Relaxed structures: Pt2Si

In Pt2Si, every Pt atom was replaced by Ge, Ru or Pd. Each began in the structure of Pt2Si, and the atoms and the lattice relaxed within its symmetry.

Pt2Si (I4/mmm), relaxed in MS-B86bl (VASP):
{"group": "I4/mmm", "cell": {"a": 3.93, "c": 5.933}, "sites": [["Pt", "4d", 0, 0.5, 0.25], ["Si", "2a", 0, 0, 0]]}

Pt2Si (I4/mmm), relaxed in r2SCAN+rVV10 (VASP):
{"group": "I4/mmm", "cell": {"a": 3.941, "c": 5.941}, "sites": [["Pt", "4d", 0, 0.5, 0.25], ["Si", "2a", 0, 0, 0]]}

Pt2Si (I4/mmm), relaxed in rev-vdW-DF2 (CP2K):
{"group": "I4/mmm", "cell": {"a": 3.968, "c": 6.011}, "sites": [["Pt", "4d", 0, 0.5, 0.25], ["Si", "2a", 0, 0, 0]]}

Ge2Si (started in Fm-3m), relaxed in rev-vdW-DF2 (CP2K):
{"group": "I4/mmm", "cell": {"a": 4.448, "c": 6.293}, "sites": [["Ge", "4d", 0, 0.5, 0.25], ["Si", "2a", 0, 0, 0]]}

Ru2Si (Fm-3m), relaxed in PBEsol (our DFT code):
{"group": "Fm-3m", "cell": {"a": 5.568}, "sites": [["Ru", "8c", 0.25, 0.25, 0.25], ["Si", "4a", 0, 0, 0]]}

Ru2Si (Fm-3m), relaxed in MS-B86bl (VASP):
{"group": "Fm-3m", "cell": {"a": 5.588}, "sites": [["Ru", "8c", 0.25, 0.25, 0.25], ["Si", "4a", 0, 0, 0]]}

Ru2Si (Fm-3m), relaxed in r2SCAN+rVV10 (VASP):
{"group": "Fm-3m", "cell": {"a": 5.587}, "sites": [["Ru", "8c", 0.25, 0.25, 0.25], ["Si", "4a", 0, 0, 0]]}

Ru2Si (started in Fm-3m), relaxed in HISS (our DFT code):
{"group": "I4/mmm", "cell": {"a": 3.911, "c": 5.527}, "sites": [["Ru", "4d", 0, 0.5, 0.25], ["Si", "2a", 0, 0, 0]]}

Ru2Si (Fm-3m), relaxed in HSE06 (our DFT code):
{"group": "Fm-3m", "cell": {"a": 5.555}, "sites": [["Ru", "8c", 0.25, 0.25, 0.25], ["Si", "4a", 0, 0, 0]]}

Ru2Si (Fm-3m), relaxed in rev-vdW-DF2 (CP2K):
{"group": "Fm-3m", "cell": {"a": 5.626}, "sites": [["Ru", "8c", 0.25, 0.25, 0.25], ["Si", "4a", 0, 0, 0]]}

Pd2Si (started in Fm-3m), relaxed in rev-vdW-DF2 (CP2K):
{"group": "I4/mmm", "cell": {"a": 4.041, "c": 5.736}, "sites": [["Pd", "4d", 0, 0.5, 0.25], ["Si", "2a", 0, 0, 0]]}

Ru2Si (I4/mmm), held on the lattice of Pt2Si, relaxed in PBEsol (our DFT code):
{"group": "I4/mmm", "cell": {"a": 3.93, "c": 5.94}, "sites": [["Ru", "4d", 0, 0.5, 0.25], ["Si", "2a", 0, 0, 0]]}

Ru2Si (I4/mmm), held on the lattice of Pt2Si, relaxed in r2SCAN+rVV10 (VASP):
{"group": "I4/mmm", "cell": {"a": 3.941, "c": 5.94}, "sites": [["Ru", "4d", 0, 0.5, 0.25], ["Si", "2a", 0, 0, 0]]}

Ru2Si (I4/mmm), held on the lattice of Pt2Si, relaxed in HISS (our DFT code):
{"group": "I4/mmm", "cell": {"a": 3.919, "c": 5.918}, "sites": [["Ru", "4d", 0, 0.5, 0.25], ["Si", "2a", 0, 0, 0]]}

Ru2Si (I4/mmm), held on the lattice of Pt2Si, relaxed in HSE06 (our DFT code):
{"group": "I4/mmm", "cell": {"a": 3.931, "c": 5.952}, "sites": [["Ru", "4d", 0, 0.5, 0.25], ["Si", "2a", 0, 0, 0]]}

Ru2Si (I4/mmm), held on the lattice of Pt2Si, relaxed in rev-vdW-DF2 (CP2K):
{"group": "I4/mmm", "cell": {"a": 3.968, "c": 6.011}, "sites": [["Ru", "4d", 0, 0.5, 0.25], ["Si", "2a", 0, 0, 0]]}
